Lu2FeGe3 (P63/mmc)

The starting structure is that of Er2RhSi3 (P63/mmc), with Rh replaced by Fe, Si replaced by Ge, and Er replaced by Lu.

VASP relaxed the atoms and the lattice in PBE, with PBE PAW potentials (Fe_pv, Ge_d, Lu_3), a 520 eV cutoff, Gaussian smearing of 0.1 eV and 4×4×4 k-points along the computed cell's own vectors. The spins are collinear and spin–orbit coupling is left out, so no moment has an orbital part. An atom's moment is the part within a sphere round it, so the atoms' moments needn't add up to the cell's. In a test, such moments on V to Ni lay typically 0.2 to 0.4 μB from measured ordered moments. In a test, a search of spin orders like the one below ended with antiparallel spins for three in four known antiferromagnets, and with parallel ones for seven in eight ferromagnets.

Computing times, on virtual CPUs of a shared server
Method | k-points | Work | Runs | Total CPU time
PBE (VASP) | 4×4×4 | 1 cell of 24 atoms, relaxed | 5 | 6.5 h
A total includes any relaxation, mostly from another method's geometry, and further runs for band edges, spin states, other properties or references, whose cells and meshes can differ.

The PBE formation energy is against the pure elements, each relaxed by the same method, and has no fitted corrections. In a test on known compounds, such values lay typically 0.05 eV per atom from measured enthalpies, and over 0.18 in one case of ten. It doesn't show whether the crystal is stable against other compounds.

The crystal is hexagonal (P63/mmc). Its 24-atom cell in JSON:
{"lattice_angstrom": [[8.2937, 0.0, 0.0], [-4.1469, 7.1826, 0.0], [0.0, 0.0, 7.5841]], "species": ["Fe", "Fe", "Fe", "Fe", "Ge", "Ge", "Ge", "Ge", "Ge", "Ge", "Ge", "Ge", "Ge", "Ge", "Ge", "Ge", "Lu", "Lu", "Lu", "Lu", "Lu", "Lu", "Lu", "Lu"], "fractional": [[0.6667, 0.3333, 0.584], [0.3333, 0.6667, 0.416], [0.3333, 0.6667, 0.084], [0.6667, 0.3333, 0.916], [0.8255, 0.6509, 0.9937], [0.3491, 0.1745, 0.9937], [0.8255, 0.1745, 0.9937], [0.1745, 0.8255, 0.4937], [0.6509, 0.8255, 0.0063], [0.1745, 0.3491, 0.4937], [0.6509, 0.8255, 0.4937], [0.3491, 0.1745, 0.5063], [0.8255, 0.1745, 0.5063], [0.1745, 0.8255, 0.0063], [0.1745, 0.3491, 0.0063], [0.8255, 0.6509, 0.5063], [0.4854, 0.5146, 0.75], [0.4854, 0.9708, 0.75], [0.9708, 0.4854, 0.25], [0.5146, 0.4854, 0.25], [0.5146, 0.0292, 0.25], [0.0292, 0.5146, 0.75], [0.0, 0.0, 0.25], [0.0, 0.0, 0.75]]}

Spin moments in μB, in the same order of atoms:
PBE: 1.61 1.61 1.61 1.61 −0.02 −0.02 −0.02 −0.02 −0.02 −0.02 −0.02 −0.02 −0.02 −0.02 −0.02 −0.02 −0.08 −0.08 −0.08 −0.08 −0.08 −0.08 0.05 0.05

Net spin moment of the 24-atom cell: PBE gives 5.67 μB
Formation energy: PBE gives −0.530 eV/atom
Volume: PBE gives 18.82 Å³ per atom

In PBE the state given has parallel spins, and no gap or one of under 0.1 eV. Its spins started with sizes of 3 μB on Fe. The crystal was first relaxed from a start with parallel spins, and two other patterns of signs were then tried at that geometry. The first state is the one given. The nearest other had antiparallel spins that cancel, and lay 3 meV per atom of Fe above it. So small a difference leaves the true order open. The relaxation kept the symmetry of the atoms and their starting spins. Any distortions of under 0.02 Å were then averaged out.